Relaxed structures: CoWP

Films of CoWP with (001) faces were cut to different thicknesses. Each has the bulk's composition, and bare surfaces. Indices refer to the conventional cell of the ordered crystal (Pnma). The in-plane lattice was held at the bulk's, and all atoms relaxed.

The (001) surface of CoWP (Pnma), 6.7 Å film, relaxed in r2SCAN (VASP):
12
Lattice="5.7561 0 0 0 3.7304 0 0 0 18.6104" pbc="T T F"
P 4.518 2.798 6.549
W 2.749 0.933 6.731
Co 0.769 2.798 7.333
Co 4.88 0.933 8.134
P 1.241 0.933 8.436
W 3.111 2.798 8.669
W 0.233 2.798 9.942
P 4.119 0.933 10.174
Co 2.002 0.933 10.477
Co 3.647 2.798 11.277
W 5.627 0.933 11.879
P 1.64 2.798 12.061

The (001) surface of CoWP (Pnma), 10.0 Å film, relaxed in r2SCAN (VASP):
18
Lattice="5.7561 0 0 0 3.7304 0 0 0 21.9527" pbc="T T F"
P 4.535 2.798 6.582
W 2.708 0.933 6.759
Co 0.831 2.798 7.257
Co 4.885 0.933 8.1
P 1.237 0.933 8.515
W 3.132 2.798 8.664
W 0.154 2.798 9.792
P 4.22 0.933 10.21
Co 2.068 0.933 10.532
Co 3.688 2.798 11.421
P 1.536 2.798 11.742
W 5.603 0.933 12.161
W 2.624 0.933 13.288
P 4.519 2.798 13.438
Co 0.871 2.798 13.852
Co 4.925 0.933 14.695
W 3.048 2.798 15.194
P 1.221 0.933 15.37

The (001) surface of CoWP (Pnma), 13.4 Å film, relaxed in r2SCAN (VASP):
24
Lattice="5.7561 0 0 0 3.7304 0 0 0 25.2949" pbc="T T F"
P 4.537 2.798 6.58
W 2.717 0.933 6.755
Co 0.822 2.798 7.283
Co 4.888 0.933 8.108
P 1.237 0.933 8.504
W 3.135 2.798 8.661
W 0.158 2.798 9.828
P 4.207 0.933 10.197
Co 2.064 0.933 10.517
Co 3.678 2.798 11.423
P 1.529 2.798 11.784
W 5.566 0.933 12.122
W 2.688 0.933 13.173
P 4.407 2.798 13.511
Co 0.8 2.798 13.872
Co 4.942 0.933 14.777
P 1.329 0.933 15.098
W 3.036 2.798 15.467
W 0.257 2.798 16.634
P 4.115 0.933 16.791
Co 2.01 0.933 17.187
Co 3.7 2.798 18.012
W 5.595 0.933 18.54
P 1.659 2.798 18.715
